Computed properties of Al3GaS2Se4 (Cm)

This crystal was derived from Ga2SSe2 (I41md) by replacing 75% of the Ga by Al in an ordered pattern.

Method
Structure relaxed by r2SCAN in a DFT program. Also run on that structure: the hybrid HSE06. Relaxed separately: PBEsol.

Computing times, on virtual CPUs of a shared AMD EPYC server
Method | k-points | One run
r2SCAN | 5×5×5 | 1.9 min on 1 CPU
PBEsol | 5×5×5 | 68 s on 1 CPU
r2SCAN+D4 | 5×5×5 | 62 s on 1 CPU
HSE06 | 3×3×3 | 71 s on 1 CPU
One run is the wall time to compute the 10-atom cell from scratch, at fixed geometry with those k-points, plus any analysis of its bands, orbitals and charges, which differs between methods.

The formation energy's elemental references include the S8 molecule.

Structure
The crystal is monoclinic (Cm). Its primitive cell in POSCAR format:
Al3GaS2Se4
1.0
-3.5002 3.4899 5.6182
3.4968 -3.4899 5.6163
3.5002 3.4899 -5.6182
S Al Ga Se
2 3 1 4
Direct
0.6397 0.6378 0.9981
0.3927 0.8945 0.5018
0.2332 0.9993 0.2341
0.7652 0.9993 0.7662
0.7478 0.4817 0.7339
0.7497 0.0128 0.2631
0.4584 0.2141 0.2454
0.9656 0.2207 0.2551
0.9686 0.2141 0.7556
0.9622 0.7089 0.7467

Stability
At 0 K, r2SCAN finds no imaginary vibration at the zone centre.

Properties
Band gap (eV): r2SCAN gives 2.47, HSE06 gives 3.02, PBEsol gives 1.95
Formation energy (eV/atom): r2SCAN gives −0.970, PBEsol gives −0.787
Volume per atom (Å³): r2SCAN gives 27.43, PBEsol gives 26.91
Mean static permittivity: r2SCAN gives 6.8, PBEsol gives 7.6
Bulk modulus (GPa): PBEsol gives 28
Harmonic-mean hole mass (m_e): r2SCAN gives 0.51, PBEsol gives 0.43

In r2SCAN the gap is nearly direct; the valence edge is mainly Se p; the conduction edge is mainly Ga s and Se p.